Relaxed structures: LaLuV2O8

Biaxial strain was applied to LaLuV2O8 in the (001) plane. Positive strain is tensile. The atoms and the rest of the lattice relaxed, so that the only stress is the imposed one.

LaLuV2O8 (I-4m2), relaxed in rMS-RPBEl (VASP):
{"group": "I-4m2", "cell": {"a": 7.339, "c": 6.402}, "sites": [["La", "2c", 0, 0.5, 0.25], ["Lu", "2a", 0, 0, 0], ["O", "8i", 0, 0.1758, 0.3215], ["O", "8i", 0, 0.3132, 0.915], ["V", "2b", 0, 0, 0.5], ["V", "2d", 0, 0.5, 0.75]]}

LaLuV2O8 (I-4m2), relaxed in r2SCAN+rVV10 (our DFT code):
{"group": "I-4m2", "cell": {"a": 7.218, "c": 6.366}, "sites": [["La", "2c", 0, 0.5, 0.25], ["Lu", "2a", 0, 0, 0], ["O", "8i", 0, 0.176, 0.3217], ["O", "8i", 0, 0.3115, 0.9137], ["V", "2b", 0, 0, 0.5], ["V", "2d", 0, 0.5, 0.75]]}

LaLuV2O8 (I-4m2), -0.5% biaxial strain in the (001) plane, relaxed in r2SCAN (our DFT code):
{"group": "I-4m2", "cell": {"a": 7.211, "c": 6.394}, "sites": [["La", "2c", 0, 0.5, 0.25], ["Lu", "2a", 0, 0, 0], ["O", "8i", 0, 0.176, 0.3222], ["O", "8i", 0, 0.3117, 0.9135], ["V", "2b", 0, 0, 0.5], ["V", "2d", 0, 0.5, 0.75]]}

LaLuV2O8 (I-4m2), -0.5% biaxial strain in the (001) plane, relaxed in PBEsol (our DFT code):
{"group": "I-4m2", "cell": {"a": 7.187, "c": 6.35}, "sites": [["La", "2c", 0, 0.5, 0.25], ["Lu", "2a", 0, 0, 0], ["O", "8i", 0, 0.1768, 0.3211], ["O", "8i", 0, 0.3113, 0.9149], ["V", "2b", 0, 0, 0.5], ["V", "2d", 0, 0.5, 0.75]]}

LaLuV2O8 (I-4m2), -0.5% biaxial strain in the (001) plane, relaxed in rMS-RPBEl (VASP):
{"group": "I-4m2", "cell": {"a": 7.302, "c": 6.419}, "sites": [["La", "2c", 0, 0.5, 0.25], ["Lu", "2a", 0, 0, 0], ["O", "8i", 0, 0.1763, 0.3218], ["O", "8i", 0, 0.3125, 0.9147], ["V", "2b", 0, 0, 0.5], ["V", "2d", 0, 0.5, 0.75]]}

LaLuV2O8 (I-4m2), -0.5% biaxial strain in the (001) plane, relaxed in r2SCAN+rVV10 (our DFT code):
{"group": "I-4m2", "cell": {"a": 7.182, "c": 6.384}, "sites": [["La", "2c", 0, 0.5, 0.25], ["Lu", "2a", 0, 0, 0], ["O", "8i", 0, 0.1764, 0.322], ["O", "8i", 0, 0.311, 0.9135], ["V", "2b", 0, 0, 0.5], ["V", "2d", 0, 0.5, 0.75]]}

LaLuV2O8 (I-4m2), -0.5% biaxial strain in the (001) plane, relaxed in HSE06 (our DFT code):
{"group": "I-4m2", "cell": {"a": 7.222, "c": 6.377}, "sites": [["La", "2c", 0, 0.5, 0.25], ["Lu", "2a", 0, 0, 0], ["O", "8i", 0, 0.1754, 0.3239], ["O", "8i", 0, 0.3139, 0.9135], ["V", "2b", 0, 0, 0.5], ["V", "2d", 0, 0.5, 0.75]]}

LaLuV2O8 (I-4m2), +0.5% biaxial strain in the (001) plane, relaxed in r2SCAN (our DFT code):
{"group": "I-4m2", "cell": {"a": 7.284, "c": 6.359}, "sites": [["La", "2c", 0, 0.5, 0.25], ["Lu", "2a", 0, 0, 0], ["O", "8i", 0, 0.1751, 0.3216], ["O", "8i", 0, 0.3129, 0.9139], ["V", "2b", 0, 0, 0.5], ["V", "2d", 0, 0.5, 0.75]]}

LaLuV2O8 (I-4m2), +0.5% biaxial strain in the (001) plane, relaxed in PBEsol (our DFT code):
{"group": "I-4m2", "cell": {"a": 7.259, "c": 6.316}, "sites": [["La", "2c", 0, 0.5, 0.25], ["Lu", "2a", 0, 0, 0], ["O", "8i", 0, 0.1759, 0.3205], ["O", "8i", 0, 0.3126, 0.9153], ["V", "2b", 0, 0, 0.5], ["V", "2d", 0, 0.5, 0.75]]}

LaLuV2O8 (I-4m2), +0.5% biaxial strain in the (001) plane, relaxed in rMS-RPBEl (VASP):
{"group": "I-4m2", "cell": {"a": 7.376, "c": 6.385}, "sites": [["La", "2c", 0, 0.5, 0.25], ["Lu", "2a", 0, 0, 0], ["O", "8i", 0, 0.1752, 0.3211], ["O", "8i", 0, 0.3139, 0.9153], ["V", "2b", 0, 0, 0.5], ["V", "2d", 0, 0.5, 0.75]]}

LaLuV2O8 (I-4m2), +0.5% biaxial strain in the (001) plane, relaxed in r2SCAN+rVV10 (our DFT code):
{"group": "I-4m2", "cell": {"a": 7.255, "c": 6.349}, "sites": [["La", "2c", 0, 0.5, 0.25], ["Lu", "2a", 0, 0, 0], ["O", "8i", 0, 0.1756, 0.3214], ["O", "8i", 0, 0.3121, 0.9139], ["V", "2b", 0, 0, 0.5], ["V", "2d", 0, 0.5, 0.75]]}

LaLuV2O8 (I-4m2), +0.5% biaxial strain in the (001) plane, relaxed in HSE06 (our DFT code):
{"group": "I-4m2", "cell": {"a": 7.295, "c": 6.343}, "sites": [["La", "2c", 0, 0.5, 0.25], ["Lu", "2a", 0, 0, 0], ["O", "8i", 0, 0.1744, 0.3232], ["O", "8i", 0, 0.3152, 0.914], ["V", "2b", 0, 0, 0.5], ["V", "2d", 0, 0.5, 0.75]]}

LaLuV2O8 (I-4m2), +1% biaxial strain in the (001) plane, relaxed in r2SCAN (our DFT code):
{"group": "I-4m2", "cell": {"a": 7.32, "c": 6.343}, "sites": [["La", "2c", 0, 0.5, 0.25], ["Lu", "2a", 0, 0, 0], ["O", "8i", 0, 0.1746, 0.3213], ["O", "8i", 0, 0.3136, 0.9142], ["V", "2b", 0, 0, 0.5], ["V", "2d", 0, 0.5, 0.75]]}

LaLuV2O8 (I-4m2), +1% biaxial strain in the (001) plane, relaxed in PBEsol (our DFT code):
{"group": "I-4m2", "cell": {"a": 7.295, "c": 6.3}, "sites": [["La", "2c", 0, 0.5, 0.25], ["Lu", "2a", 0, 0, 0], ["O", "8i", 0, 0.1754, 0.3202], ["O", "8i", 0, 0.3132, 0.9156], ["V", "2b", 0, 0, 0.5], ["V", "2d", 0, 0.5, 0.75]]}

LaLuV2O8 (I-4m2), +1% biaxial strain in the (001) plane, relaxed in rMS-RPBEl (VASP):
{"group": "I-4m2", "cell": {"a": 7.412, "c": 6.369}, "sites": [["La", "2c", 0, 0.5, 0.25], ["Lu", "2a", 0, 0, 0], ["O", "8i", 0, 0.1747, 0.3207], ["O", "8i", 0, 0.3147, 0.9156], ["V", "2b", 0, 0, 0.5], ["V", "2d", 0, 0.5, 0.75]]}

LaLuV2O8 (I-4m2), +1% biaxial strain in the (001) plane, relaxed in r2SCAN+rVV10 (our DFT code):
{"group": "I-4m2", "cell": {"a": 7.291, "c": 6.332}, "sites": [["La", "2c", 0, 0.5, 0.25], ["Lu", "2a", 0, 0, 0], ["O", "8i", 0, 0.1751, 0.3211], ["O", "8i", 0, 0.3128, 0.9141], ["V", "2b", 0, 0, 0.5], ["V", "2d", 0, 0.5, 0.75]]}

LaLuV2O8 (I-4m2), +1% biaxial strain in the (001) plane, relaxed in HSE06 (our DFT code):
{"group": "I-4m2", "cell": {"a": 7.331, "c": 6.327}, "sites": [["La", "2c", 0, 0.5, 0.25], ["Lu", "2a", 0, 0, 0], ["O", "8i", 0, 0.1738, 0.3228], ["O", "8i", 0, 0.3159, 0.9143], ["V", "2b", 0, 0, 0.5], ["V", "2d", 0, 0.5, 0.75]]}

LaLuV2O8 (I-4m2), +1% biaxial strain in the (001) plane, other dimensions held, relaxed in r2SCAN (our DFT code):
{"group": "I-4m2", "cell": {"a": 7.32, "c": 6.376}, "sites": [["La", "2c", 0, 0.5, 0.25], ["Lu", "2a", 0, 0, 0], ["O", "8i", 0, 0.1746, 0.3218], ["O", "8i", 0, 0.3138, 0.914], ["V", "2b", 0, 0, 0.5], ["V", "2d", 0, 0.5, 0.75]]}

LaLuV2O8 (I-4m2), +1% biaxial strain in the (001) plane, other dimensions held, relaxed in PBEsol (our DFT code):
{"group": "I-4m2", "cell": {"a": 7.295, "c": 6.333}, "sites": [["La", "2c", 0, 0.5, 0.25], ["Lu", "2a", 0, 0, 0], ["O", "8i", 0, 0.1754, 0.3207], ["O", "8i", 0, 0.3134, 0.9154], ["V", "2b", 0, 0, 0.5], ["V", "2d", 0, 0.5, 0.75]]}

LaLuV2O8 (I-4m2), +1% biaxial strain in the (001) plane, other dimensions held, relaxed in rMS-RPBEl (VASP):
{"group": "I-4m2", "cell": {"a": 7.412, "c": 6.402}, "sites": [["La", "2c", 0, 0.5, 0.25], ["Lu", "2a", 0, 0, 0], ["O", "8i", 0, 0.1746, 0.3212], ["O", "8i", 0, 0.3148, 0.9155], ["V", "2b", 0, 0, 0.5], ["V", "2d", 0, 0.5, 0.75]]}

LaLuV2O8 (I-4m2), +1% biaxial strain in the (001) plane, other dimensions held, relaxed in r2SCAN+rVV10 (our DFT code):
{"group": "I-4m2", "cell": {"a": 7.291, "c": 6.366}, "sites": [["La", "2c", 0, 0.5, 0.25], ["Lu", "2a", 0, 0, 0], ["O", "8i", 0, 0.1751, 0.3216], ["O", "8i", 0, 0.3129, 0.9139], ["V", "2b", 0, 0, 0.5], ["V", "2d", 0, 0.5, 0.75]]}

LaLuV2O8 (I-4m2), +1% biaxial strain in the (001) plane, other dimensions held, relaxed in HSE06 (our DFT code):
{"group": "I-4m2", "cell": {"a": 7.331, "c": 6.36}, "sites": [["La", "2c", 0, 0.5, 0.25], ["Lu", "2a", 0, 0, 0], ["O", "8i", 0, 0.1738, 0.3233], ["O", "8i", 0, 0.3161, 0.9141], ["V", "2b", 0, 0, 0.5], ["V", "2d", 0, 0.5, 0.75]]}
